Relaxed structures: Al2AsSb

One point defect at a time was put into Al2AsSb: Al-on-As antisite; Sb vacancy; H interstitial. The perfect cell has 28 atoms. Its lattice was held, and the atoms relaxed.

A neutral Sb vacancy in Al2AsSb (R3m), 28-atom cell, spin-polarized, relaxed in PBEsol (Quantum ESPRESSO):
{"group": "R3", "cell": {"a": 11.067, "c": 20.538}, "sites": [["Al", "3a", 0, 0, 0.351], ["Al", "3a", 0, 0, 0.8875], ["Al", "9b", 0.0496, 0.8134, 0.5245], ["Al", "9b", 0.0597, 0.8147, 0.0217], ["Al", "9b", 0.1383, 0.4277, 0.8617], ["Al", "9b", 0.1747, 0.0326, 0.6842], ["As", "3a", 0, 0, 0.2301], ["As", "9b", 0.0485, 0.8065, 0.8995], ["As", "9b", 0.1487, 0.4338, 0.2315], ["Sb", "9b", 0.0695, 0.8138, 0.395], ["Sb", "9b", 0.1386, 0.4087, 0.7313]]}

A neutral H interstitial in Al2AsSb (R3m), 28-atom cell, relaxed in PBEsol (Quantum ESPRESSO):
29
Lattice="-2.0915 6.8458 6.0377 -6.2746 -6.8458 1.2075 4.183 -6.8458 4.8302" pbc="T T T"
As 0.029 -0.745 2.348
Al -0.01 -3.191 2.389
Al -3.807 -2.981 2.632
H -2.289 -2.257 3.505
As -2.13 -7.591 3.599
Al -2.16 -0.47 3.581
Sb -2.086 2.392 3.622
Al -4.209 -6.902 4.832
Al -0.035 -6.833 4.754
Sb 0.043 -4.182 4.816
Sb -4.217 -4.252 4.894
Al -6.358 -3.248 6.037
Al -2.085 -3.206 6.035
As -6.313 -0.786 5.997
Al 2.177 -3.27 6.096
As -2.117 -0.758 6.094
Sb -1.872 -10.975 6.168
As -0.157 -7.465 7.149
As -4.239 -7.648 7.247
Al -4.234 -0.066 7.222
Sb -4.162 2.587 7.175
Al -0.023 -0.031 7.263
Sb 0.033 2.625 7.278
Al -2.184 -6.841 8.435
Sb -2.1 -4.19 8.475
Al 0.077 -3.22 9.598
As 0.011 -0.752 9.67
Al -4.166 -3.197 9.754
Al -4.164 -6.785 12.051
